CuAu2Ag6Sn3 (C2/m)

CuAu2Ag6Sn3 was derived from AuAg2Sn (P4/mmm) by replacing 33.3% of the Au by Cu in an ordered pattern.

The DFT code relaxed the cell in PBEsol, with the DFT code's soft PAW datasets, plane waves to 420 eV, Gaussian smearing of 0.1 eV. A copy was also relaxed with the hybrid HSE06 and the machine-learned potential PET-OMAD-S.

Computing times, on virtual CPUs of a shared AMD EPYC server
Method | k-points | One run
PBEsol | 6×6×4 | 82 s on 1 CPU
r2SCAN | 6×6×4 | 78 s on 1 CPU
HSE06 | 6×6×4 | 98 s on 8 CPUs
PET-OMAD-S | n/a | under 1 s on 1 CPU
One run is the wall time to compute the 12-atom cell from scratch, at fixed geometry with those k-points, plus any analysis of its bands, orbitals and charges, which differs between methods.

A machine-learned potential finds that this structure, once disturbed, distorts and gains at least 11 meV per atom. HSE06 tends to make a metal's bands too wide and its moments too large, so a GGA is often nearer to measurement. The density of states is a broadened average over interpolated bands, and can be 20% or more from the value at the Fermi level itself.

Formation energy (eV/atom): PBEsol gives −0.027, HSE06 gives −0.013, PET-OMAD-S gives −0.029
Volume per atom (Å³): PBEsol gives 17.79, HSE06 gives 18.58, PET-OMAD-S gives 17.83
Bulk modulus (GPa): PBEsol gives 110, PET-OMAD-S gives 100
Density of states within 0.4 eV of E_F (states/eV per atom): PBEsol gives 0.31, HSE06 gives 0.27
Shear modulus (GPa): PBEsol gives 25, PET-OMAD-S gives 17

It has no band gap in PBEsol. It has none in HSE06 either.

At 0 K, PBEsol finds no imaginary vibration at the zone centre.

The crystal is monoclinic (C2/m). Its primitive cell in extended XYZ format, in Å:
12
Lattice="4.0923 -4.0923 0 -4.0839 0.0084 -4.2542 4.0882 4.0882 -4.2659" pbc="T T T"
Ag 0.004 -2.042 -2.127
Ag 4.086 -2.074 -2.089
Ag 0.011 2.079 -6.431
Ag -2.042 0.004 -2.127
Ag 2.018 -0.006 -2.089
Ag 2.079 0.011 -6.431
Sn 2.008 -2.085 -4.25
Sn 2.089 2.089 -4.27
Sn 2.046 -2.046 0
Cu 0 0 0
Au 0.048 0.048 -4.272
Au 4.048 -0.044 -4.248